Relaxed structures: Sr2AuZn4Ge3

In Sr2AuZn4Ge3, one Sr atom in 6 was replaced by K, Ca or La. All runs used one cell of 30 atoms, in which the atoms and the lattice relaxed.

Sr2AuZn4Ge3 (C222), relaxed in r2SCAN (our DFT code):
{"group": "C222", "cell": {"a": 6.073, "b": 6.114, "c": 10.856}, "sites": [["Au", "2a", 0, 0, 0], ["Ge", "2b", 0, 0.5, 0], ["Ge", "4k", 0.25, 0.25, 0.3666], ["Sr", "4k", 0.25, 0.25, 0.7476], ["Zn", "2c", 0, 0.5, 0.5], ["Zn", "2d", 0, 0, 0.5], ["Zn", "4k", 0.25, 0.25, 0.136]]}

Sr2AuZn4Ge3 (C222), relaxed in PBEsol (our DFT code):
{"group": "C222", "cell": {"a": 6.006, "b": 6.045, "c": 10.82}, "sites": [["Au", "2a", 0, 0, 0], ["Ge", "2b", 0, 0.5, 0], ["Ge", "4k", 0.25, 0.25, 0.3664], ["Sr", "4k", 0.25, 0.25, 0.747], ["Zn", "2c", 0, 0.5, 0.5], ["Zn", "2d", 0, 0, 0.5], ["Zn", "4k", 0.25, 0.25, 0.1372]]}

Sr2AuZn4Ge3 (C222), relaxed in HISS (our DFT code):
{"group": "C222", "cell": {"a": 6.058, "b": 6.118, "c": 10.942}, "sites": [["Au", "2a", 0, 0, 0], ["Ge", "2b", 0, 0.5, 0], ["Ge", "4k", 0.25, 0.25, 0.3664], ["Sr", "4k", 0.25, 0.25, 0.7463], ["Zn", "2c", 0, 0.5, 0.5], ["Zn", "2d", 0, 0, 0.5], ["Zn", "4k", 0.25, 0.25, 0.1374]]}

Sr2AuZn4Ge3 (C222), relaxed in HSE06 (our DFT code):
{"group": "C222", "cell": {"a": 6.087, "b": 6.143, "c": 10.989}, "sites": [["Au", "2a", 0, 0, 0], ["Ge", "2b", 0, 0.5, 0], ["Ge", "4k", 0.25, 0.25, 0.3661], ["Sr", "4k", 0.25, 0.25, 0.7467], ["Zn", "2c", 0, 0.5, 0.5], ["Zn", "2d", 0, 0, 0.5], ["Zn", "4k", 0.25, 0.25, 0.1368]]}

Sr2AuZn4Ge3 (C222), relaxed in optB88-vdW (CP2K):
{"group": "C222", "cell": {"a": 6.201, "b": 6.224, "c": 10.991}, "sites": [["Au", "2a", 0, 0, 0], ["Ge", "2b", 0, 0.5, 0], ["Ge", "4k", 0.25, 0.25, 0.3664], ["Sr", "4k", 0.25, 0.25, 0.7491], ["Zn", "2c", 0, 0.5, 0.5], ["Zn", "2d", 0, 0, 0.5], ["Zn", "4k", 0.25, 0.25, 0.1364]]}

K substituting for Sr in Sr2AuZn4Ge3 (C222), 1 in 6, relaxed in r2SCAN (our DFT code):
30
Lattice="-4.3018 4.3067 0 -8.6604 -4.3634 0 0 0 10.8282" pbc="T T T"
Ge -6.414 -2.154 0.002
Au -4.321 -0.019 0
Ge -6.472 2.134 0.015
Ge -2.227 2.116 0.002
Zn -10.802 -0.047 1.422
Zn -6.449 -0.025 1.501
Zn -2.193 -0.013 1.501
K -8.651 -2.201 2.662
Sr -4.346 -2.187 2.764
Sr -4.296 2.149 2.764
Ge -10.802 -0.047 3.972
Ge -6.481 -0.026 3.997
Ge -2.161 -0.012 3.997
Zn -8.649 -4.326 5.409
Zn -10.766 -2.196 5.407
Zn -6.536 -2.205 5.407
Zn -8.653 -0.076 5.409
Zn -4.321 -0.019 5.414
Zn -6.472 2.134 5.412
Ge -8.641 2.113 6.839
Ge -4.302 2.156 6.839
Ge -8.651 -2.201 6.922
Sr -10.802 -0.047 8.13
Sr -6.487 -0.032 8.072
Sr -2.155 -0.005 8.072
Zn -4.317 -2.114 9.311
Zn -4.325 2.076 9.311
Zn -8.651 -2.201 9.461
Au -8.594 0.043 10.791
Au -4.349 4.226 10.791

K substituting for Sr in Sr2AuZn4Ge3 (C222), 1 in 6, relaxed in PBEsol (our DFT code):
30
Lattice="-4.2499 4.2554 0 -8.5518 -4.3075 0 0 0 10.8147" pbc="T T T"
Au -4.267 -0.017 0.007
Ge -6.392 2.11 0.01
Zn -10.668 -0.043 1.456
Zn -6.385 -0.026 1.502
Zn -2.149 -0.009 1.502
K -8.543 -2.171 2.682
Sr -4.289 -2.157 2.755
Sr -4.246 2.122 2.755
Ge -10.668 -0.043 3.97
Ge -6.399 -0.023 3.983
Ge -2.135 -0.012 3.983
Zn -8.545 -4.279 5.406
Zn -10.642 -2.172 5.403
Zn -6.444 -2.171 5.403
Zn -8.541 -0.063 5.406
Zn -4.267 -0.017 5.407
Zn -6.392 2.11 5.406
Ge -8.534 2.094 6.838
Ge -4.251 2.127 6.838
Ge -8.543 -2.171 6.904
Sr -10.668 -0.043 8.102
Sr -6.406 -0.028 8.064
Sr -2.128 -0.007 8.064
Zn -4.267 -2.1 9.298
Zn -4.268 2.065 9.298
Zn -8.543 -2.171 9.403
Ge -6.358 -2.141 10.813
Au -8.506 0.028 10.782
Ge -2.176 2.107 10.813
Au -4.279 4.193 10.782

K substituting for Sr in Sr2AuZn4Ge3 (C222), 1 in 6, relaxed in HSE06 (our DFT code):
30
Lattice="-4.3163 4.3183 0 -8.7089 -4.3945 0 0 0 10.961" pbc="T T T"
Au -4.342 -0.025 0.003
Ge -6.5 2.134 0.014
Zn -10.854 -0.063 1.424
Zn -6.455 -0.031 1.54
Zn -2.228 -0.02 1.54
K -8.696 -2.223 2.679
Sr -4.371 -2.201 2.818
Sr -4.313 2.15 2.818
Ge -10.854 -0.063 4.008
Ge -6.515 -0.037 4.046
Ge -2.168 -0.014 4.046
Zn -8.694 -4.351 5.476
Zn -10.813 -2.215 5.474
Zn -6.58 -2.23 5.474
Zn -8.699 -0.094 5.476
Zn -4.342 -0.025 5.48
Zn -6.5 2.134 5.478
Ge -8.682 2.105 6.919
Ge -4.318 2.162 6.919
Ge -8.696 -2.223 7.034
Sr -10.854 -0.063 8.238
Sr -6.522 -0.046 8.152
Sr -2.162 -0.004 8.152
Zn -4.33 -2.096 9.397
Zn -4.353 2.045 9.397
Zn -8.696 -2.223 9.615
Au -8.611 0.068 10.923
Au -4.389 4.2 10.923
Ge -6.413 -2.151 10.957
Ge -2.271 2.101 10.957

Ca substituting for Sr in Sr2AuZn4Ge3 (C222), 1 in 6, relaxed in r2SCAN (our DFT code):
30
Lattice="-4.2722 4.2681 0 -8.5958 -4.3196 0 0 0 10.8593" pbc="T T T"
Au -8.569 -4.293 0.016
Ge -10.71 -2.161 0.008
Ge -6.465 -2.193 0.008
Au -8.605 -0.06 0.016
Au -4.289 -0.017 0.009
Ge -6.425 2.117 0.015
Zn -6.46 -0.054 1.478
Zn -10.723 -0.043 1.522
Zn -2.118 0.02 1.478
Ca -8.587 -2.177 2.734
Sr -8.566 2.106 2.736
Sr -4.284 2.128 2.736
Ge -10.723 -0.043 3.976
Ge -6.449 -0.042 3.967
Ge -2.13 0.008 3.967
Zn -8.594 -4.311 5.418
Zn -10.726 -2.185 5.42
Zn -6.449 -2.169 5.42
Zn -8.581 -0.043 5.418
Zn -4.289 -0.017 5.422
Zn -6.425 2.117 5.424
Ge -8.587 -2.177 6.872
Ge -8.57 2.107 6.878
Ge -4.281 2.127 6.878
Sr -10.723 -0.043 8.103
Sr -6.43 -0.025 8.124
Sr -2.148 -0.01 8.124
Zn -8.587 -2.177 9.358
Zn -8.569 2.091 9.393
Zn -4.281 2.142 9.393

Ca substituting for Sr in Sr2AuZn4Ge3 (C222), 1 in 6, relaxed in PBEsol (our DFT code):
30
Lattice="-4.2255 4.2207 0 -8.4998 -4.2695 0 0 0 10.83" pbc="T T T"
Au -8.481 -4.248 0.014
Ge -6.387 -2.16 0.006
Ge -10.597 -2.142 0.006
Au -8.503 -0.054 0.014
Au -4.242 -0.016 0.01
Ge -6.355 2.094 0.016
Zn -10.604 -0.041 1.521
Zn -6.383 -0.049 1.49
Zn -2.101 0.017 1.49
Ca -8.492 -2.151 2.727
Sr -8.473 2.083 2.735
Sr -4.236 2.105 2.735
Ge -10.604 -0.041 3.96
Ge -6.376 -0.04 3.956
Ge -2.107 0.007 3.956
Zn -8.497 -4.262 5.404
Zn -10.607 -2.157 5.408
Zn -6.376 -2.146 5.408
Zn -8.487 -0.04 5.404
Zn -4.242 -0.016 5.408
Zn -6.355 2.094 5.409
Ge -8.492 -2.151 6.859
Ge -8.475 2.084 6.864
Ge -4.234 2.104 6.864
Sr -10.604 -0.041 8.081
Sr -6.359 -0.024 8.095
Sr -2.125 -0.009 8.095
Zn -8.492 -2.151 9.324
Zn -8.474 2.073 9.352
Zn -4.235 2.115 9.352

Ca substituting for Sr in Sr2AuZn4Ge3 (C222), 1 in 6, relaxed in HSE06 (our DFT code):
30
Lattice="-4.2846 4.2797 0 -8.6339 -4.3445 0 0 0 10.9911" pbc="T T T"
Au -8.606 -4.317 0.015
Ge -10.755 -2.18 0.006
Ge -6.491 -2.208 0.006
Au -8.64 -0.071 0.015
Au -4.306 -0.022 0.008
Ge -6.448 2.118 0.016
Zn -10.765 -0.054 1.546
Zn -6.486 -0.059 1.502
Zn -2.127 0.016 1.502
Ca -8.623 -2.194 2.776
Sr -8.599 2.104 2.776
Sr -4.298 2.132 2.776
Ge -10.765 -0.054 4.02
Ge -6.472 -0.047 4.01
Ge -2.14 0.004 4.01
Zn -8.633 -4.339 5.484
Zn -10.774 -2.205 5.488
Zn -6.473 -2.183 5.488
Zn -8.613 -0.048 5.484
Zn -4.306 -0.022 5.489
Zn -6.448 2.118 5.491
Ge -8.623 -2.194 6.959
Ge -8.6 2.107 6.97
Ge -4.297 2.13 6.97
Sr -10.765 -0.054 8.194
Sr -6.455 -0.031 8.215
Sr -2.157 -0.012 8.215
Zn -8.623 -2.194 9.462
Zn -8.6 2.089 9.501
Zn -4.297 2.148 9.501

Ca substituting for Sr in Sr2AuZn4Ge3 (C222), 1 in 6, relaxed in optB88-vdW (CP2K):
30
Lattice="-4.3639 4.3583 0 -8.7547 -4.3852 0 0 0 11.0078" pbc="T T T"
Au -8.749 -4.35 0.026
Ge -10.91 -2.198 0.011
Ge -6.59 -2.205 0.011
Au -8.752 -0.053 0.026
Au -4.373 -0.009 0.01
Ge -6.555 2.17 0.013
Zn -10.932 -0.022 1.518
Zn -6.565 -0.021 1.513
Zn -2.18 0.003 1.513
Ca -8.75 -2.202 2.714
Sr -8.74 2.161 2.759
Sr -4.369 2.179 2.759
Ge -10.932 -0.022 4.004
Ge -6.565 -0.02 4.025
Ge -2.18 0.002 4.025
Zn -8.752 -4.376 5.467
Zn -10.93 -2.202 5.465
Zn -6.571 -2.202 5.465
Zn -8.749 -0.027 5.467
Zn -4.373 -0.009 5.535
Zn -6.555 2.17 5.542
Ge -8.75 -2.202 6.957
Ge -8.751 2.154 6.988
Ge -4.358 2.186 6.988
Sr -10.932 -0.022 8.231
Sr -6.555 -0.015 8.252
Sr -2.191 -0.003 8.252
Zn -8.75 -2.202 9.483
Zn -8.743 2.142 9.538
Zn -4.366 2.199 9.538

La substituting for Sr in Sr2AuZn4Ge3 (C222), 1 in 6, relaxed in r2SCAN (our DFT code):
30
Lattice="-4.3274 4.3217 0 -8.6302 -4.297 0 0 0 10.7899" pbc="T T T"
Au -8.629 -4.225 0.021
Ge -6.549 -2.153 0.003
Ge -10.72 -2.128 0.003
Au -8.64 -0.056 0.021
Zn -10.798 0.021 1.455
Zn -6.49 0.011 1.452
Zn -2.148 0.005 1.452
Sr -8.633 2.175 2.701
Sr -4.333 2.163 2.701
La -8.634 -2.14 2.787
Ge -10.798 0.021 3.928
Ge -6.487 0 3.939
Ge -2.152 0.016 3.939
Zn -6.441 -2.147 5.396
Zn -8.643 0.047 5.395
Zn -4.319 0.008 5.402
Zn -6.483 2.169 5.398
Zn -2.197 2.164 5.396
Zn -4.323 4.291 5.395
Ge -8.634 -2.14 6.773
Ge -4.311 -2.141 6.849
Ge -4.328 2.157 6.849
Sr -10.798 0.021 8.065
Sr -6.473 0.019 8.084
Sr -2.166 -0.002 8.084
Zn -8.634 -2.14 9.248
Zn -8.666 2.126 9.375
Zn -4.3 2.212 9.375
Au -4.319 0.008 10.788
Ge -6.483 2.169 10.786

La substituting for Sr in Sr2AuZn4Ge3 (C222), 1 in 6, relaxed in PBEsol (our DFT code):
30
Lattice="-4.277 4.2707 0 -8.5381 -4.2547 0 0 0 10.7465" pbc="T T T"
Au -8.539 -4.193 0.021
Ge -10.613 -2.113 0.006
Ge -6.469 -2.131 0.006
Au -8.543 -0.051 0.021
Zn -10.679 0.013 1.461
Zn -6.414 0.007 1.461
Zn -2.13 0.004 1.461
Sr -8.538 2.145 2.701
Sr -4.283 2.137 2.701
La -8.541 -2.122 2.776
Ge -10.679 0.013 3.91
Ge -6.416 -0.004 3.924
Ge -2.127 0.015 3.924
Zn -6.379 -2.13 5.37
Zn -8.55 0.036 5.37
Zn -4.272 0.005 5.377
Zn -6.41 2.141 5.374
Zn -2.164 2.141 5.37
Zn -4.27 4.246 5.37
Ge -8.541 -2.122 6.753
Ge -4.266 -2.121 6.821
Ge -4.277 2.131 6.821
Sr -10.679 0.013 8.029
Sr -6.401 0.014 8.043
Sr -2.142 -0.003 8.043
Zn -8.541 -2.122 9.211
Zn -8.568 2.103 9.32
Zn -4.252 2.179 9.32
Au -4.272 0.005 10.743
Ge -6.41 2.141 10.743

La substituting for Sr in Sr2AuZn4Ge3 (C222), 1 in 6, relaxed in HISS (our DFT code):
30
Lattice="-4.3124 4.3086 0 -8.616 -4.2998 0 0 0 10.8843" pbc="T T T"
Au -8.612 -4.218 0.019
Ge -6.539 -2.155 0.004
Ge -10.696 -2.139 0.004
Au -8.623 -0.076 0.019
Zn -10.774 0.007 1.484
Zn -6.481 0.006 1.48
Zn -2.138 0 1.48
Sr -8.612 2.16 2.736
Sr -4.32 2.155 2.736
La -8.617 -2.147 2.823
Ge -10.774 0.007 3.958
Ge -6.471 -0.008 3.968
Ge -2.148 0.013 3.968
Zn -6.43 -2.151 5.443
Zn -8.622 0.036 5.444
Zn -6.466 2.157 5.447
Zn -2.189 2.157 5.443
Zn -4.31 4.278 5.444
Zn -4.309 0.003 5.452
Ge -8.617 -2.147 6.834
Ge -4.304 -2.142 6.913
Ge -4.315 2.148 6.913
Sr -10.774 0.007 8.121
Sr -6.457 0.011 8.144
Sr -2.162 -0.005 8.144
Zn -8.617 -2.147 9.31
Zn -8.641 2.105 9.443
Zn -4.291 2.209 9.443
Au -4.309 0.003 10.881
Ge -6.466 2.157 10.882

La substituting for Sr in Sr2AuZn4Ge3 (C222), 1 in 6, relaxed in HSE06 (our DFT code):
30
Lattice="-4.3354 4.3303 0 -8.652 -4.3115 0 0 0 10.926" pbc="T T T"
Au -8.649 -4.225 0.021
Ge -6.575 -2.161 0.005
Ge -10.735 -2.138 0.005
Au -8.661 -0.074 0.021
Zn -10.823 0.016 1.482
Zn -6.51 0.009 1.478
Zn -2.148 0.003 1.478
Sr -8.652 2.175 2.74
Sr -4.342 2.168 2.74
La -8.655 -2.149 2.83
Ge -10.823 0.016 3.967
Ge -6.502 -0.004 3.978
Ge -2.157 0.017 3.978
Zn -6.458 -2.156 5.463
Zn -8.662 0.043 5.464
Zn -4.329 0.006 5.472
Zn -6.497 2.171 5.467
Zn -2.201 2.169 5.463
Zn -4.331 4.3 5.464
Ge -8.655 -2.149 6.86
Ge -4.322 -2.148 6.945
Ge -4.336 2.161 6.945
Sr -10.823 0.016 8.158
Sr -6.485 0.017 8.182
Sr -2.173 -0.004 8.182
Zn -8.655 -2.149 9.346
Zn -8.686 2.119 9.491
Zn -4.307 2.224 9.491
Au -4.329 0.006 10.923
Ge -6.497 2.171 10.924
